Relaxed structures: In6TeSe2S3

A uniaxial stress strained In6TeSe2S3 along [11-20]. Positive strain is tensile. Indices refer to the conventional cell of the ordered crystal (P3m1). The atoms and the rest of the lattice relaxed, so that the only stress is the imposed one.

In6TeSe2S3 (P3m1), relaxed in optPBE-vdW (VASP):
{"group": "P3m1", "cell": {"a": 4.079, "c": 25.498}, "sites": [["In", "1a", 0, 0, 0.0624], ["In", "1a", 0, 0, 0.9507], ["In", "1b", "1/3", "2/3", 0.6048], ["In", "1b", "1/3", "2/3", 0.7156], ["In", "1c", "2/3", "1/3", 0.2774], ["In", "1c", "2/3", "1/3", 0.3888], ["S", "1b", "1/3", "2/3", 0.4322], ["S", "1c", "2/3", "1/3", 0.1057], ["S", "1c", "2/3", "1/3", 0.9071], ["Se", "1a", 0, 0, 0.5538], ["Se", "1b", "1/3", "2/3", 0.2265], ["Te", "1a", 0, 0, 0.777]]}

In6TeSe2S3 (P3m1), -1% uniaxial strain along [11-20], relaxed in HSE06+D3 (VASP):
{"group": "Cm", "cell": {"a": 6.95, "b": 3.959, "c": 25.602, "beta": 90.24}, "sites": [["In", "2a", 0.0016, 0, 0.0608], ["In", "2a", 0.166, 0.5, 0.6062], ["In", "2a", 0.1685, 0.5, 0.7146], ["In", "2a", 0.3338, 0, 0.2787], ["In", "2a", 0.3352, 0, 0.3877], ["In", "2a", 0.4997, 0.5, 0.9515], ["S", "2a", 0.1677, 0.5, 0.4301], ["S", "2a", 0.331, 0, 0.909], ["S", "2a", 0.3341, 0, 0.1032], ["Se", "2a", 0.1647, 0.5, 0.229], ["Se", "2a", 0.497, 0.5, 0.5564], ["Te", "2a", 0.0007, 0, 0.7748]]}

In6TeSe2S3 (P3m1), -1% uniaxial strain along [11-20], relaxed in rev-vdW-DF2 (VASP):
{"group": "Cm", "cell": {"a": 6.998, "b": 3.989, "c": 24.957, "beta": 90.22}, "sites": [["In", "2a", 0.0017, 0, 0.0628], ["In", "2a", 0.1662, 0.5, 0.6042], ["In", "2a", 0.1688, 0.5, 0.716], ["In", "2a", 0.3337, 0, 0.2771], ["In", "2a", 0.3345, 0, 0.3896], ["In", "2a", 0.4999, 0.5, 0.95], ["S", "2a", 0.1671, 0.5, 0.4345], ["S", "2a", 0.3312, 0, 0.9049], ["S", "2a", 0.3342, 0, 0.1076], ["Se", "2a", 0.1646, 0.5, 0.2246], ["Se", "2a", 0.4972, 0.5, 0.5517], ["Te", "2a", 0.001, 0, 0.779]]}

In6TeSe2S3 (P3m1), -1% uniaxial strain along [11-20], relaxed in r2SCAN+D3(BJ) (VASP):
{"group": "Cm", "cell": {"a": 6.946, "b": 3.959, "c": 25.127, "beta": 90.22}, "sites": [["In", "2a", 0.0001, 0, 0.9507], ["In", "2a", 0.0017, 0, 0.0619], ["In", "2a", 0.1665, 0.5, 0.6049], ["In", "2a", 0.1685, 0.5, 0.7153], ["In", "2a", 0.3335, 0, 0.2778], ["In", "2a", 0.3345, 0, 0.3888], ["S", "2a", 0.1671, 0.5, 0.4326], ["S", "2a", 0.3314, 0, 0.9068], ["S", "2a", 0.3342, 0, 0.1057], ["Se", "2a", 0.1644, 0.5, 0.2266], ["Se", "2a", 0.4975, 0.5, 0.5538], ["Te", "2a", 0.0007, 0, 0.7771]]}

In6TeSe2S3 (P3m1), -1% uniaxial strain along [11-20], relaxed in optPBE-vdW (VASP):
{"group": "Cm", "cell": {"a": 7.09, "b": 4.042, "c": 25.545, "beta": 90.24}, "sites": [["In", "2a", 0.0015, 0, 0.0622], ["In", "2a", 0.1663, 0.5, 0.6051], ["In", "2a", 0.1689, 0.5, 0.7156], ["In", "2a", 0.3334, 0, 0.2774], ["In", "2a", 0.3346, 0, 0.3886], ["In", "2a", 0.4998, 0.5, 0.9508], ["S", "2a", 0.1673, 0.5, 0.4322], ["S", "2a", 0.3311, 0, 0.907], ["S", "2a", 0.3342, 0, 0.1057], ["Se", "2a", 0.1644, 0.5, 0.2263], ["Se", "2a", 0.4974, 0.5, 0.5539], ["Te", "2a", 0.0012, 0, 0.7771]]}

In6TeSe2S3 (P3m1), -2% uniaxial strain along [11-20], relaxed in HSE06+D3 (VASP):
{"group": "Cm", "cell": {"a": 6.966, "b": 3.919, "c": 25.66, "beta": 90.46}, "sites": [["In", "2a", 0.0031, 0, 0.0606], ["In", "2a", 0.1655, 0.5, 0.6063], ["In", "2a", 0.1702, 0.5, 0.7144], ["In", "2a", 0.3343, 0, 0.2789], ["In", "2a", 0.3365, 0, 0.3877], ["In", "2a", 0.4997, 0.5, 0.9516], ["S", "2a", 0.1683, 0.5, 0.4303], ["S", "2a", 0.329, 0, 0.9088], ["S", "2a", 0.3349, 0, 0.1032], ["Se", "2a", 0.1629, 0.5, 0.229], ["Se", "2a", 0.4942, 0.5, 0.5564], ["Te", "2a", 0.0014, 0, 0.7748]]}

In6TeSe2S3 (P3m1), -2% uniaxial strain along [11-20], relaxed in rev-vdW-DF2 (VASP):
{"group": "Cm", "cell": {"a": 7.017, "b": 3.949, "c": 25.023, "beta": 90.45}, "sites": [["In", "2a", 0.0033, 0, 0.0625], ["In", "2a", 0.1659, 0.5, 0.6044], ["In", "2a", 0.1707, 0.5, 0.7159], ["In", "2a", 0.3339, 0, 0.2773], ["In", "2a", 0.3357, 0, 0.3895], ["In", "2a", 0.4999, 0.5, 0.9501], ["S", "2a", 0.1676, 0.5, 0.4346], ["S", "2a", 0.3292, 0, 0.9048], ["S", "2a", 0.335, 0, 0.1076], ["Se", "2a", 0.1624, 0.5, 0.2246], ["Se", "2a", 0.4946, 0.5, 0.5517], ["Te", "2a", 0.0018, 0, 0.779]]}

In6TeSe2S3 (P3m1), -2% uniaxial strain along [11-20], relaxed in r2SCAN+D3(BJ) (VASP):
{"group": "Cm", "cell": {"a": 6.966, "b": 3.919, "c": 25.19, "beta": 90.41}, "sites": [["In", "2a", 0.0002, 0, 0.9508], ["In", "2a", 0.0031, 0, 0.0618], ["In", "2a", 0.1661, 0.5, 0.6051], ["In", "2a", 0.1704, 0.5, 0.7151], ["In", "2a", 0.334, 0, 0.278], ["In", "2a", 0.3358, 0, 0.3887], ["S", "2a", 0.1675, 0.5, 0.4327], ["S", "2a", 0.3295, 0, 0.9067], ["S", "2a", 0.3347, 0, 0.1057], ["Se", "2a", 0.1626, 0.5, 0.2266], ["Se", "2a", 0.4948, 0.5, 0.5538], ["Te", "2a", 0.0013, 0, 0.7771]]}

In6TeSe2S3 (P3m1), -2% uniaxial strain along [11-20], relaxed in optPBE-vdW (VASP):
{"group": "Cm", "cell": {"a": 7.108, "b": 4.001, "c": 25.613, "beta": 90.45}, "sites": [["In", "2a", 0.0029, 0, 0.062], ["In", "2a", 0.1661, 0.5, 0.6052], ["In", "2a", 0.1707, 0.5, 0.7154], ["In", "2a", 0.3338, 0, 0.2776], ["In", "2a", 0.3357, 0, 0.3884], ["In", "2a", 0.4998, 0.5, 0.951], ["S", "2a", 0.1677, 0.5, 0.4323], ["S", "2a", 0.3292, 0, 0.907], ["S", "2a", 0.3348, 0, 0.1058], ["Se", "2a", 0.1625, 0.5, 0.2263], ["Se", "2a", 0.4949, 0.5, 0.5539], ["Te", "2a", 0.0019, 0, 0.7771]]}

In6TeSe2S3 (P3m1), -3% uniaxial strain along [11-20], relaxed in HSE06+D3 (VASP):
{"group": "Cm", "cell": {"a": 6.985, "b": 3.879, "c": 25.741, "beta": 90.66}, "sites": [["In", "2a", 0, 0, 0.9517], ["In", "2a", 0.0046, 0, 0.0603], ["In", "2a", 0.1653, 0.5, 0.6065], ["In", "2a", 0.1721, 0.5, 0.7143], ["In", "2a", 0.3344, 0, 0.2792], ["In", "2a", 0.3373, 0, 0.3876], ["S", "2a", 0.1684, 0.5, 0.4304], ["S", "2a", 0.3274, 0, 0.9087], ["S", "2a", 0.3356, 0, 0.1031], ["Se", "2a", 0.1607, 0.5, 0.2291], ["Se", "2a", 0.4918, 0.5, 0.5564], ["Te", "2a", 0.0022, 0, 0.7748]]}

In6TeSe2S3 (P3m1), -3% uniaxial strain along [11-20], relaxed in rev-vdW-DF2 (VASP):
{"group": "Cm", "cell": {"a": 7.036, "b": 3.909, "c": 25.093, "beta": 90.63}, "sites": [["In", "2a", 0.0003, 0, 0.9503], ["In", "2a", 0.0047, 0, 0.0624], ["In", "2a", 0.1657, 0.5, 0.6046], ["In", "2a", 0.1725, 0.5, 0.7158], ["In", "2a", 0.3343, 0, 0.2774], ["In", "2a", 0.3368, 0, 0.3892], ["S", "2a", 0.1678, 0.5, 0.4346], ["S", "2a", 0.3276, 0, 0.9047], ["S", "2a", 0.3356, 0, 0.1077], ["Se", "2a", 0.1605, 0.5, 0.2246], ["Se", "2a", 0.4921, 0.5, 0.5518], ["Te", "2a", 0.0023, 0, 0.7791]]}

In6TeSe2S3 (P3m1), -3% uniaxial strain along [11-20], relaxed in r2SCAN+D3(BJ) (VASP):
{"group": "Cm", "cell": {"a": 6.985, "b": 3.879, "c": 25.251, "beta": 90.6}, "sites": [["In", "2a", 0.0005, 0, 0.9509], ["In", "2a", 0.0046, 0, 0.0616], ["In", "2a", 0.166, 0.5, 0.6053], ["In", "2a", 0.1721, 0.5, 0.715], ["In", "2a", 0.3343, 0, 0.2781], ["In", "2a", 0.3369, 0, 0.3886], ["S", "2a", 0.1676, 0.5, 0.4328], ["S", "2a", 0.3278, 0, 0.9065], ["S", "2a", 0.3353, 0, 0.1058], ["Se", "2a", 0.1606, 0.5, 0.2266], ["Se", "2a", 0.4925, 0.5, 0.5538], ["Te", "2a", 0.0019, 0, 0.7771]]}

In6TeSe2S3 (P3m1), -3% uniaxial strain along [11-20], relaxed in optPBE-vdW (VASP):
{"group": "Cm", "cell": {"a": 7.127, "b": 3.96, "c": 25.701, "beta": 90.66}, "sites": [["In", "2a", 0.0042, 0, 0.0619], ["In", "2a", 0.166, 0.5, 0.6052], ["In", "2a", 0.173, 0.5, 0.715], ["In", "2a", 0.3339, 0, 0.2779], ["In", "2a", 0.3367, 0, 0.3883], ["In", "2a", 0.4996, 0.5, 0.9513], ["S", "2a", 0.1681, 0.5, 0.4324], ["S", "2a", 0.3272, 0, 0.907], ["S", "2a", 0.3354, 0, 0.1058], ["Se", "2a", 0.1603, 0.5, 0.2265], ["Se", "2a", 0.4926, 0.5, 0.5538], ["Te", "2a", 0.0029, 0, 0.7769]]}

In6TeSe2S3 (P3m1), -3% uniaxial strain along [11-20], other dimensions held, relaxed in HSE06+D3 (VASP):
{"group": "Cm", "cell": {"a": 6.927, "b": 3.879, "c": 25.526, "beta": 90.0}, "sites": [["In", "2a", 0.0023, 0, 0.0488], ["In", "2a", 0.0033, 0, 0.9394], ["In", "2a", 0.1665, 0.5, 0.3938], ["In", "2a", 0.1694, 0.5, 0.2853], ["In", "2a", 0.3347, 0, 0.6121], ["In", "2a", 0.3349, 0, 0.7213], ["S", "2a", 0.1648, 0.5, 0.5686], ["S", "2a", 0.3323, 0, 0.0924], ["S", "2a", "1/3", 0, 0.8959], ["Se", "2a", 0.1643, 0.5, 0.7721], ["Se", "2a", 0.496, 0.5, 0.4446], ["Te", "2a", 0.4982, 0.5, 0.2239]]}

In6TeSe2S3 (P3m1), -3% uniaxial strain along [11-20], other dimensions held, relaxed in rev-vdW-DF2 (VASP):
{"group": "Cm", "cell": {"a": 6.979, "b": 3.909, "c": 24.885, "beta": 90.0}, "sites": [["In", "2a", 0.0016, 0, 0.05], ["In", "2a", 0.0038, 0, 0.9373], ["In", "2a", 0.1658, 0.5, 0.3958], ["In", "2a", 0.1703, 0.5, 0.284], ["In", "2a", 0.3344, 0, 0.7228], ["In", "2a", 0.3354, 0, 0.6104], ["S", "2a", 0.1654, 0.5, 0.5645], ["S", "2a", 0.3314, 0, 0.0962], ["S", "2a", 0.3338, 0, 0.8914], ["Se", "2a", 0.1636, 0.5, 0.7763], ["Se", "2a", 0.4952, 0.5, 0.4493], ["Te", "2a", 0.4991, 0.5, 0.22]]}

In6TeSe2S3 (P3m1), -3% uniaxial strain along [11-20], other dimensions held, relaxed in r2SCAN+D3(BJ) (VASP):
{"group": "Cm", "cell": {"a": 6.926, "b": 3.879, "c": 25.061, "beta": 90.0}, "sites": [["In", "2a", 0.002, 0, 0.0493], ["In", "2a", 0.0037, 0, 0.9381], ["In", "2a", 0.1661, 0.5, 0.395], ["In", "2a", 0.17, 0.5, 0.2848], ["In", "2a", 0.3346, 0, 0.7222], ["In", "2a", 0.3351, 0, 0.6112], ["S", "2a", 0.1651, 0.5, 0.5664], ["S", "2a", 0.3318, 0, 0.0943], ["S", "2a", 0.3336, 0, 0.8933], ["Se", "2a", 0.1638, 0.5, 0.7743], ["Se", "2a", 0.4955, 0.5, 0.4472], ["Te", "2a", 0.4988, 0.5, 0.2219]]}

In6TeSe2S3 (P3m1), -3% uniaxial strain along [11-20], other dimensions held, relaxed in optPBE-vdW (VASP):
{"group": "Cm", "cell": {"a": 7.071, "b": 3.96, "c": 25.474, "beta": 90.0}, "sites": [["In", "2a", 0.0019, 0, 0.0492], ["In", "2a", 0.0035, 0, 0.9379], ["In", "2a", 0.1661, 0.5, 0.3949], ["In", "2a", 0.1698, 0.5, 0.2845], ["In", "2a", 0.3347, 0, 0.7224], ["In", "2a", 0.3349, 0, 0.6113], ["S", "2a", 0.1652, 0.5, 0.5667], ["S", "2a", 0.3319, 0, 0.0941], ["S", "2a", 0.3337, 0, 0.8934], ["Se", "2a", 0.164, 0.5, 0.7745], ["Se", "2a", 0.4956, 0.5, 0.4471], ["Te", "2a", 0.4986, 0.5, 0.222]]}
